Relaxed structures: Ga2S3

Biaxial strain was applied to Ga2S3 in the (001) plane. Positive strain is tensile. The atoms and the rest of the lattice relaxed, so that the only stress is the imposed one.

Ga2S3 (Cc), relaxed in SCAN+rVV10 (VASP):
{"group": "Cc", "cell": {"a": 11.14, "b": 6.404, "c": 7.028, "beta": 121.14}, "sites": [["Ga", "4a", 0.1585, 0.4006, 0.4896], ["Ga", "4a", 0.4996, 0.4322, 0.4995], ["S", "4a", 0.0274, 0.4158, 0.1065], ["S", "4a", 0.2046, 0.086, 0.6349], ["S", "4a", 0.362, 0.4087, 0.1146]]}

Ga2S3 (Cc), -1.2% biaxial strain in the (001) plane, relaxed in r2SCAN (our DFT code) (doubtful: two programs disagree under PBEsol):
{"group": "Cc", "cell": {"a": 11.119, "b": 6.38, "c": 7.061, "beta": 120.71}, "sites": [["Ga", "4a", 0.1585, 0.4028, 0.4899], ["Ga", "4a", 0.4992, 0.4323, 0.4991], ["S", "4a", 0.0276, 0.4163, 0.1089], ["S", "4a", 0.2039, 0.0854, 0.6303], ["S", "4a", 0.3628, 0.4079, 0.117]]}

Ga2S3 (Cc), -1.2% biaxial strain in the (001) plane, relaxed in PBEsol (our DFT code) (doubtful: two programs disagree under PBEsol):
{"group": "Cc", "cell": {"a": 10.989, "b": 6.316, "c": 7.005, "beta": 120.67}, "sites": [["Ga", "4a", 0.159, 0.4036, 0.4909], ["Ga", "4a", 0.4996, 0.4318, 0.4992], ["S", "4a", 0.0229, 0.4198, 0.1078], ["S", "4a", 0.2084, 0.0825, 0.6327], ["S", "4a", 0.3622, 0.3987, 0.1145]]}

Ga2S3 (Cc), +1.2% biaxial strain in the (001) plane, relaxed in PBEsol (our DFT code) (doubtful: two programs disagree under PBEsol):
{"group": "Cc", "cell": {"a": 11.256, "b": 6.469, "c": 7.002, "beta": 121.36}, "sites": [["Ga", "4a", 0.0002, 0.0654, 0.9994], ["Ga", "4a", 0.1591, 0.4028, 0.4898], ["S", "4a", 0.0276, 0.4127, 0.1034], ["S", "4a", 0.2035, 0.0909, 0.6397], ["S", "4a", 0.3618, 0.4091, 0.1129]]}

Ga2S3 (Cc), +2.4% biaxial strain in the (001) plane, relaxed in PBEsol (our DFT code) (doubtful: two programs disagree under PBEsol):
{"group": "Cc", "cell": {"a": 11.389, "b": 6.546, "c": 6.997, "beta": 121.67}, "sites": [["Ga", "4a", 0.0005, 0.064, 0.9991], ["Ga", "4a", 0.1591, 0.4023, 0.489], ["S", "4a", 0.0301, 0.4089, 0.1011], ["S", "4a", 0.2008, 0.0956, 0.6442], ["S", "4a", 0.3616, 0.4148, 0.1118]]}

Ga2S3 (Cc), +2.4% biaxial strain in the (001) plane, relaxed in SCAN+rVV10 (VASP):
{"group": "Cc", "cell": {"a": 11.413, "b": 6.56, "c": 7.029, "beta": 121.72}, "sites": [["Ga", "4a", 0.0006, 0.064, 0.0021], ["Ga", "4a", 0.1585, 0.4029, 0.4884], ["S", "4a", 0.0313, 0.4086, 0.1022], ["S", "4a", 0.1994, 0.095, 0.6371], ["S", "4a", 0.3623, 0.4177, 0.1154]]}

Ga2S3 (Cc), +2.4% biaxial strain in the (001) plane, other dimensions held, relaxed in r2SCAN (our DFT code) (doubtful: two programs disagree under PBEsol):
{"group": "Cc", "cell": {"a": 11.524, "b": 6.613, "c": 7.105, "beta": 121.68}, "sites": [["Ga", "4a", 0.1583, 0.4019, 0.4874], ["Ga", "4a", 0.4997, 0.4368, 0.4991], ["S", "4a", 0.0353, 0.4052, 0.1035], ["S", "4a", 0.1961, 0.0982, 0.639], ["S", "4a", 0.3628, 0.4242, 0.1161]]}

Ga2S3 (Cc), +2.4% biaxial strain in the (001) plane, other dimensions held, relaxed in PBEsol (our DFT code) (doubtful: two programs disagree under PBEsol):
{"group": "Cc", "cell": {"a": 11.389, "b": 6.546, "c": 7.049, "beta": 121.63}, "sites": [["Ga", "4a", 0.0001, 0.0638, 0.9992], ["Ga", "4a", 0.1588, 0.4027, 0.4884], ["S", "4a", 0.0307, 0.4087, 0.1022], ["S", "4a", 0.2004, 0.0956, 0.6419], ["S", "4a", 0.3621, 0.4152, 0.1135]]}

Ga2S3 (Cc), +2.4% biaxial strain in the (001) plane, other dimensions held, relaxed in SCAN+rVV10 (VASP):
{"group": "Cc", "cell": {"a": 11.413, "b": 6.56, "c": 7.077, "beta": 121.74}, "sites": [["Ga", "4a", 0.1578, 0.4023, 0.489], ["Ga", "4a", 0.5, 0.4364, 0.4989], ["S", "4a", 0.0323, 0.4074, 0.1038], ["S", "4a", 0.1996, 0.0953, 0.6388], ["S", "4a", 0.3625, 0.4187, 0.1148]]}
